Relaxed structures: Hf4ZrS2Se8

One point defect at a time was put into Hf4ZrS2Se8: Se vacancy (site 5 of 8); Se vacancy (site 6 of 8); Zr interstitial. The perfect cell has 45 atoms. Its lattice was held, and the atoms relaxed.

Hf4ZrS2Se8 (P3m1), relaxed in r2SCAN+D3(BJ):
{"group": "P3m1", "cell": {"a": 3.733, "c": 30.669}, "sites": [["Hf", "1a", 0, 0, 0.3999], ["Hf", "1a", 0, 0, 0.6027], ["Hf", "1a", 0, 0, 0.8065], ["Hf", "1a", 0, 0, 0.9937], ["S", "1b", "1/3", "2/3", 0.851], ["S", "1c", "2/3", "1/3", 0.9492], ["Se", "1b", "1/3", "2/3", 0.0455], ["Se", "1b", "1/3", "2/3", 0.2491], ["Se", "1b", "1/3", "2/3", 0.4509], ["Se", "1b", "1/3", "2/3", 0.6537], ["Se", "1c", "2/3", "1/3", 0.1454], ["Se", "1c", "2/3", "1/3", 0.3488], ["Se", "1c", "2/3", "1/3", 0.5517], ["Se", "1c", "2/3", "1/3", 0.7547], ["Zr", "1a", 0, 0, 0.1973]]}

Hf4ZrS2Se8 (P3m1), relaxed in rVV10:
{"group": "P3m1", "cell": {"a": 3.774, "c": 30.634}, "sites": [["Hf", "1a", 0, 0, 0.4], ["Hf", "1a", 0, 0, 0.603], ["Hf", "1a", 0, 0, 0.8069], ["Hf", "1a", 0, 0, 0.9931], ["S", "1b", "1/3", "2/3", 0.8518], ["S", "1c", "2/3", "1/3", 0.9482], ["Se", "1b", "1/3", "2/3", 0.0461], ["Se", "1b", "1/3", "2/3", 0.2499], ["Se", "1b", "1/3", "2/3", 0.4521], ["Se", "1b", "1/3", "2/3", 0.6551], ["Se", "1c", "2/3", "1/3", 0.1442], ["Se", "1c", "2/3", "1/3", 0.3479], ["Se", "1c", "2/3", "1/3", 0.5508], ["Se", "1c", "2/3", "1/3", 0.7539], ["Zr", "1a", 0, 0, 0.197]]}

A neutral Se vacancy (site 5 of 8) in Hf4ZrS2Se8 (P3m1), 45-atom cell, relaxed in r2SCAN+D3(BJ):
{"group": "P31m", "cell": {"a": 6.466, "c": 30.669}, "sites": [["Hf", "3c", 0, "1/3", 0.1936], ["Hf", "3c", 0, 0.3333, 0.3971], ["Hf", "3c", 0, 0.3335, 0.5995], ["Hf", "3c", 0, 0.3337, 0.0066], ["S", "1a", 0, 0, 0.1491], ["S", "2b", "1/3", "2/3", 0.1491], ["S", "3c", 0, 0.6667, 0.051], ["Se", "1a", 0, 0, 0.3461], ["Se", "1a", 0, 0, 0.5487], ["Se", "1a", 0, 0, 0.955], ["Se", "2b", "1/3", "2/3", 0.3461], ["Se", "2b", "1/3", "2/3", 0.5486], ["Se", "2b", "1/3", "2/3", 0.7492], ["Se", "2b", "1/3", "2/3", 0.9546], ["Se", "3c", 0, 0.6667, 0.2453], ["Se", "3c", 0, 0.6667, 0.4481], ["Se", "3c", 0, 0.6671, 0.6508], ["Se", "3c", 0, 0.6959, 0.8545], ["Zr", "3c", 0, 0.3826, 0.8055]]}

A neutral Se vacancy (site 5 of 8) in Hf4ZrS2Se8 (P3m1), 45-atom cell, relaxed in rVV10:
{"group": "P31m", "cell": {"a": 6.537, "c": 30.634}, "sites": [["Hf", "3c", 0, 0.3333, 0.1932], ["Hf", "3c", 0, 0.3333, 0.3968], ["Hf", "3c", 0, 0.3335, 0.5995], ["Hf", "3c", 0, 0.3338, 0.0072], ["S", "1a", 0, 0, 0.1482], ["S", "2b", "1/3", "2/3", 0.1482], ["S", "3c", 0, 0.6667, 0.052], ["Se", "1a", 0, 0, 0.3447], ["Se", "1a", 0, 0, 0.5476], ["Se", "1a", 0, 0, 0.9544], ["Se", "2b", "1/3", "2/3", 0.3447], ["Se", "2b", "1/3", "2/3", 0.5475], ["Se", "2b", "1/3", "2/3", 0.7481], ["Se", "2b", "1/3", "2/3", 0.9539], ["Se", "3c", 0, 0.6667, 0.2461], ["Se", "3c", 0, 0.6667, 0.449], ["Se", "3c", 0, 0.6672, 0.6518], ["Se", "3c", 0, 0.696, 0.8555], ["Zr", "3c", 0, 0.3834, 0.8055]]}

A neutral Se vacancy (site 6 of 8) in Hf4ZrS2Se8 (P3m1), 45-atom cell, spin-polarized, relaxed in r2SCAN+D3(BJ):
{"group": "P31m", "cell": {"a": 6.466, "c": 30.669}, "sites": [["Hf", "3c", 0, 0.6153, 0.5973], ["Hf", "3c", 0, 0.6663, 0.3973], ["Hf", "3c", 0, 0.6667, 0.1937], ["Hf", "3c", 0, 0.6667, 0.0063], ["S", "1a", 0, 0, 0.0508], ["S", "2b", "1/3", "2/3", 0.0508], ["S", "3c", 0, 0.3333, 0.1493], ["Se", "1a", 0, 0, 0.2455], ["Se", "1a", 0, 0, 0.4483], ["Se", "1a", 0, 0, 0.8545], ["Se", "2b", "1/3", "2/3", 0.2455], ["Se", "2b", "1/3", "2/3", 0.4487], ["Se", "2b", "1/3", "2/3", 0.6529], ["Se", "2b", "1/3", "2/3", 0.8546], ["Se", "3c", 0, 0.3019, 0.5497], ["Se", "3c", 0, 0.3328, 0.7506], ["Se", "3c", 0, 0.3333, 0.3464], ["Se", "3c", 0, 0.3333, 0.9546], ["Zr", "3c", 0, 0.6665, 0.8028]]}

A neutral Se vacancy (site 6 of 8) in Hf4ZrS2Se8 (P3m1), 45-atom cell, spin-polarized, relaxed in rVV10:
{"group": "P31m", "cell": {"a": 6.537, "c": 30.634}, "sites": [["Hf", "3c", 0, 0.6154, 0.5975], ["Hf", "3c", 0, 0.6661, 0.3971], ["Hf", "3c", 0, 0.6667, 0.1932], ["Hf", "3c", 0, 0.6667, 0.0068], ["S", "1a", 0, 0, 0.0518], ["S", "2b", "1/3", "2/3", 0.0518], ["S", "3c", 0, 0.3333, 0.1483], ["Se", "1a", 0, 0, 0.2463], ["Se", "1a", 0, 0, 0.4491], ["Se", "1a", 0, 0, 0.8556], ["Se", "2b", "1/3", "2/3", 0.2463], ["Se", "2b", "1/3", "2/3", 0.4497], ["Se", "2b", "1/3", "2/3", 0.6542], ["Se", "2b", "1/3", "2/3", 0.8557], ["Se", "3c", 0, 0.3025, 0.5486], ["Se", "3c", 0, 0.3326, 0.7497], ["Se", "3c", 0, 0.3332, 0.3452], ["Se", "3c", 0, 0.3333, 0.9538], ["Zr", "3c", 0, 0.6664, 0.803]]}

A neutral Zr interstitial in Hf4ZrS2Se8 (P3m1), 45-atom cell, spin-polarized, relaxed in r2SCAN+D3(BJ):
{"group": "P31m", "cell": {"a": 6.466, "c": 30.669}, "sites": [["Hf", "1a", 0, 0, 0.0055], ["Hf", "1a", 0, 0, 0.1028], ["Hf", "1a", 0, 0, 0.3996], ["Hf", "1a", 0, 0, 0.6025], ["Hf", "2b", "1/3", "2/3", 0.0078], ["Hf", "2b", "1/3", "2/3", 0.1966], ["Hf", "2b", "1/3", "2/3", 0.3995], ["Hf", "2b", "1/3", "2/3", 0.6025], ["S", "3c", 0, 0.3324, 0.0553], ["S", "3c", 0, 0.6646, 0.1487], ["Se", "3c", 0, 0.3331, 0.8571], ["Se", "3c", 0, "1/3", 0.6535], ["Se", "3c", 0, 0.3335, 0.4505], ["Se", "3c", 0, 0.3445, 0.2482], ["Se", "3c", 0, 0.6603, 0.9566], ["Se", "3c", 0, 0.6665, 0.7533], ["Se", "3c", 0, 0.6667, 0.5514], ["Se", "3c", 0, 0.6669, 0.3484], ["Zr", "1a", 0, 0, 0.1992], ["Zr", "1a", 0, 0, 0.805], ["Zr", "2b", "1/3", "2/3", 0.8052]]}

A neutral Zr interstitial in Hf4ZrS2Se8 (P3m1), 45-atom cell, spin-polarized, relaxed in rVV10:
{"group": "P31m", "cell": {"a": 6.537, "c": 30.634}, "sites": [["Hf", "1a", 0, 0, 0.0041], ["Hf", "1a", 0, 0, 0.1027], ["Hf", "1a", 0, 0, 0.4002], ["Hf", "1a", 0, 0, 0.6024], ["Hf", "2b", "1/3", "2/3", 0.007], ["Hf", "2b", "1/3", "2/3", 0.1975], ["Hf", "2b", "1/3", "2/3", 0.4], ["Hf", "2b", "1/3", "2/3", 0.6024], ["S", "3c", 0, 0.3331, 0.055], ["S", "3c", 0, 0.6643, 0.149], ["Se", "3c", 0, 0.3331, 0.8575], ["Se", "3c", 0, 0.3333, 0.6545], ["Se", "3c", 0, 0.3336, 0.4521], ["Se", "3c", 0, 0.344, 0.2502], ["Se", "3c", 0, 0.66, 0.9546], ["Se", "3c", 0, 0.6665, 0.7518], ["Se", "3c", 0, 0.6667, 0.5503], ["Se", "3c", 0, 0.667, 0.3479], ["Zr", "1a", 0, 0, 0.2004], ["Zr", "1a", 0, 0, 0.8044], ["Zr", "2b", "1/3", "2/3", 0.8046]]}
